Relaxed structures: InAlN2

One point defect at a time was put into InAlN2: In vacancy (site 1 of 3); N interstitial. The perfect cell has 36 atoms. Its lattice was held, and the atoms relaxed.

A neutral In vacancy (site 1 of 3) in InAlN2 (P3m1), 36-atom cell, spin-polarized, relaxed in r2SCAN (VASP):
{"group": "P31m", "cell": {"a": 5.74, "c": 16.327}, "sites": [["Al", "1a", 0, 0, 0.8448], ["Al", "2b", "1/3", "2/3", 0.8437], ["Al", "3c", 0, 0.3335, 0.9924], ["Al", "3c", 0, 0.3361, 0.3265], ["In", "1a", 0, 0, 0.1602], ["In", "2b", "1/3", "2/3", 0.1594], ["In", "2b", "1/3", "2/3", 0.4912], ["In", "3c", 0, 0.3301, 0.6776], ["N", "1a", 0, 0, 0.0257], ["N", "1a", 0, 0, 0.349], ["N", "1a", 0, 0, 0.7313], ["N", "2b", "1/3", "2/3", 0.0255], ["N", "2b", "1/3", "2/3", 0.3585], ["N", "2b", "1/3", "2/3", 0.7296], ["N", "3c", 0, 0.3337, 0.8777], ["N", "3c", 0, 0.3344, 0.212], ["N", "3c", 0, 0.3362, 0.5471]]}

A neutral In vacancy (site 1 of 3) in InAlN2 (P3m1), 36-atom cell, spin-polarized, relaxed in PBEsol (VASP):
{"group": "P31m", "cell": {"a": 5.737, "c": 16.303}, "sites": [["Al", "1a", 0, 0, 0.845], ["Al", "2b", "1/3", "2/3", 0.8442], ["Al", "3c", 0, 0.3332, 0.9931], ["Al", "3c", 0, 0.3341, 0.3272], ["In", "1a", 0, 0, 0.1608], ["In", "2b", "1/3", "2/3", 0.1595], ["In", "2b", "1/3", "2/3", 0.4912], ["In", "3c", 0, 0.3307, 0.6764], ["N", "1a", 0, 0, 0.0261], ["N", "1a", 0, 0, 0.3487], ["N", "1a", 0, 0, 0.7305], ["N", "2b", "1/3", "2/3", 0.0256], ["N", "2b", "1/3", "2/3", 0.3589], ["N", "2b", "1/3", "2/3", 0.7292], ["N", "3c", 0, 0.3335, 0.8776], ["N", "3c", 0, 0.335, 0.2117], ["N", "3c", 0, 0.3371, 0.5469]]}

A neutral N interstitial in InAlN2 (P3m1), 36-atom cell, spin-polarized, relaxed in r2SCAN (VASP):
37
Lattice="4.9709 2.8699 0 0 -5.7399 0 0 0 -16.3269" pbc="T T T"
Al 0.005 -1.955 -16.168
Al 3.297 -1.956 -16.173
Al 1.651 0.934 -16.18
N 0 -1.94 -14.295
N 3.296 -1.942 -14.301
N 1.648 0.943 -14.309
Al 3.298 -0.021 -13.773
Al 4.966 2.855 -13.771
Al 1.649 -2.895 -13.741
N 1.647 -2.882 -11.876
N 4.968 -2.862 -11.912
N 3.286 -0.005 -11.916
In 3.316 -1.91 -11.061
In 4.94 0.961 -11.088
In 1.647 0.942 -11.027
N 4.885 1.03 -8.952
N 1.642 -4.751 -8.87
N 3.321 -1.848 -8.919
In 1.606 -2.781 -8.196
In 4.946 -2.829 -8.016
In 3.299 0.038 -7.988
N 1.535 -2.267 -6.031
N 0.047 0.024 -5.853
N 3.428 -0.106 -5.83
N 2.236 -3.431 -5.702
Al 3.422 -1.947 -5.296
Al 4.819 1.06 -5.304
Al 1.739 0.591 -5.236
N 4.963 0.902 -3.45
N 3.335 -1.969 -3.422
N 1.665 0.817 -3.386
In 1.662 -2.955 -2.647
In 3.347 -0.079 -2.53
In 4.96 2.788 -2.53
N 1.649 -2.908 -0.424
N 3.315 -0.038 -0.359
N 4.962 2.83 -0.36

A neutral N interstitial in InAlN2 (P3m1), 36-atom cell, spin-polarized, relaxed in PBEsol (VASP):
37
Lattice="4.9687 2.8687 0 0 -5.7373 0 0 0 -16.3034" pbc="T T T"
Al 3.294 -1.955 -16.156
Al 1.65 0.934 -16.164
Al 0.006 -1.954 -16.15
N 3.294 -1.94 -14.278
N 1.647 0.944 -14.287
N 4.968 0.93 -14.271
Al 3.296 -0.02 -13.754
Al 4.963 2.855 -13.752
Al 1.649 -2.893 -13.722
N 4.965 -2.857 -11.886
N 3.282 -0.002 -11.89
N 1.646 -2.878 -11.849
In 4.936 0.963 -11.069
In 3.313 -1.906 -11.039
In 1.645 0.945 -11.006
N 1.637 -4.745 -8.855
N 3.318 -1.843 -8.901
N 4.877 1.033 -8.938
In 1.602 -2.775 -8.189
In 4.94 -2.825 -8.007
In 3.292 0.043 -7.977
N 1.537 -2.278 -6.017
N 0.051 0.021 -5.853
N 3.431 -0.115 -5.829
N 2.239 -3.435 -5.708
Al 3.432 -1.95 -5.288
Al 4.809 1.063 -5.302
Al 1.744 0.581 -5.236
N 3.336 -1.97 -3.411
N 1.666 0.815 -3.378
N 4.961 0.9 -3.442
In 1.662 -2.955 -2.645
In 3.346 -0.08 -2.523
In 4.96 2.784 -2.524
N 1.648 -2.906 -0.429
N 3.313 -0.037 -0.359
N 4.96 2.829 -0.361
